Relaxed structures: WMo2Si6

A uniaxial stress strained WMo2Si6 along [001]. Positive strain is tensile. Indices refer to the conventional cell of the ordered crystal (C222). On the hexagonal axes of the simpler crystal in which Mo and W aren't told apart, [001] is of the type <0001>. The atoms and the rest of the lattice relaxed, so that the only stress is the imposed one.

WMo2Si6 (C222), relaxed in TPSS (VASP):
{"group": "C222", "cell": {"a": 4.587, "b": 7.938, "c": 6.591}, "sites": [["Mo", "4k", 0.25, 0.25, 0.3333], ["Si", "4g", 0, 0.1643, 0], ["Si", "8l", 0.2447, 0.0819, 0.666], ["W", "2b", 0, 0.5, 0]]}

WMo2Si6 (C222), -0.8% uniaxial strain along [001], relaxed in r2SCAN (VASP):
{"group": "C222", "cell": {"a": 4.596, "b": 7.956, "c": 6.536}, "sites": [["Mo", "4k", 0.25, 0.25, 0.3335], ["Si", "4g", 0, 0.1643, 0], ["Si", "8l", 0.2446, 0.0818, 0.6661], ["W", "2b", 0, 0.5, 0]]}

WMo2Si6 (C222), -0.8% uniaxial strain along [001], relaxed in PBEsol (Quantum ESPRESSO):
{"group": "C222", "cell": {"a": 4.585, "b": 7.934, "c": 6.523}, "sites": [["Mo", "4k", 0.25, 0.25, 0.3334], ["Si", "4g", 0, 0.1645, 0], ["Si", "8l", 0.2451, 0.0822, 0.6659], ["W", "2b", 0, 0.5, 0]]}

WMo2Si6 (C222), -0.8% uniaxial strain along [001], relaxed in PBE (CP2K):
{"group": "C222", "cell": {"a": 4.628, "b": 8.009, "c": 6.569}, "sites": [["Mo", "4k", 0.25, 0.25, 0.3332], ["Si", "4g", 0, 0.1644, 0], ["Si", "8l", 0.2451, 0.082, 0.6663], ["W", "2b", 0, 0.5, 0]]}

WMo2Si6 (C222), -1.6% uniaxial strain along [001], relaxed in r2SCAN (VASP):
{"group": "C222", "cell": {"a": 4.607, "b": 7.973, "c": 6.484}, "sites": [["Mo", "4k", 0.25, 0.25, 0.3334], ["Si", "4g", 0, 0.1641, 0], ["Si", "8l", 0.2444, 0.0818, 0.6661], ["W", "2b", 0, 0.5, 0]]}

WMo2Si6 (C222), -1.6% uniaxial strain along [001], relaxed in PBEsol (Quantum ESPRESSO):
{"group": "C222", "cell": {"a": 4.595, "b": 7.951, "c": 6.47}, "sites": [["Mo", "4k", 0.25, 0.25, 0.3334], ["Si", "4g", 0, 0.1644, 0], ["Si", "8l", 0.2448, 0.0821, 0.6659], ["W", "2b", 0, 0.5, 0]]}

WMo2Si6 (C222), -1.6% uniaxial strain along [001], relaxed in PBE (CP2K):
{"group": "C222", "cell": {"a": 4.638, "b": 8.026, "c": 6.516}, "sites": [["Mo", "4k", 0.25, 0.25, 0.3332], ["Si", "4g", 0, 0.1642, 0], ["Si", "8l", 0.2449, 0.082, 0.6662], ["W", "2b", 0, 0.5, 0]]}

WMo2Si6 (C222), -2.4% uniaxial strain along [001], relaxed in r2SCAN (VASP):
{"group": "C222", "cell": {"a": 4.617, "b": 7.991, "c": 6.431}, "sites": [["Mo", "4k", 0.25, 0.25, 0.3333], ["Si", "4g", 0, 0.164, 0], ["Si", "8l", 0.2441, 0.0817, 0.6661], ["W", "2b", 0, 0.5, 0]]}

WMo2Si6 (C222), -2.4% uniaxial strain along [001], relaxed in PBEsol (Quantum ESPRESSO):
{"group": "C222", "cell": {"a": 4.606, "b": 7.968, "c": 6.418}, "sites": [["Mo", "4k", 0.25, 0.25, 0.3333], ["Si", "4g", 0, 0.1643, 0], ["Si", "8l", 0.2446, 0.0821, 0.6659], ["W", "2b", 0, 0.5, 0]]}

WMo2Si6 (C222), -2.4% uniaxial strain along [001], relaxed in TPSS (VASP):
{"group": "C222", "cell": {"a": 4.616, "b": 7.988, "c": 6.433}, "sites": [["Mo", "4k", 0.25, 0.25, 0.3333], ["Si", "4g", 0, 0.1639, 0], ["Si", "8l", 0.2439, 0.0817, 0.666], ["W", "2b", 0, 0.5, 0]]}

WMo2Si6 (C222), -2.4% uniaxial strain along [001], relaxed in PBE (CP2K):
{"group": "C222", "cell": {"a": 4.649, "b": 8.044, "c": 6.463}, "sites": [["Mo", "4k", 0.25, 0.25, 0.3331], ["Si", "4g", 0, 0.1641, 0], ["Si", "8l", 0.2446, 0.0819, 0.6662], ["W", "2b", 0, 0.5, 0]]}

WMo2Si6 (C222), -2.4% uniaxial strain along [001], other dimensions held, relaxed in r2SCAN (VASP):
{"group": "C222", "cell": {"a": 4.586, "b": 7.94, "c": 6.431}, "sites": [["Mo", "4k", 0.25, 0.25, 0.3333], ["Si", "4g", 0, 0.164, 0], ["Si", "8l", 0.2442, 0.0817, 0.666], ["W", "2b", 0, 0.5, 0]]}

WMo2Si6 (C222), -2.4% uniaxial strain along [001], other dimensions held, relaxed in PBEsol (Quantum ESPRESSO):
{"group": "C222", "cell": {"a": 4.575, "b": 7.918, "c": 6.418}, "sites": [["Mo", "4k", 0.25, 0.25, 0.3333], ["Si", "4g", 0, 0.1643, 0], ["Si", "8l", 0.2447, 0.0821, 0.6658], ["W", "2b", 0, 0.5, 0]]}

WMo2Si6 (C222), -2.4% uniaxial strain along [001], other dimensions held, relaxed in PBE (CP2K):
{"group": "C222", "cell": {"a": 4.618, "b": 7.993, "c": 6.463}, "sites": [["Mo", "4k", 0.25, 0.25, 0.3332], ["Si", "4g", 0, 0.1641, 0], ["Si", "8l", 0.2447, 0.082, 0.6662], ["W", "2b", 0, 0.5, 0]]}
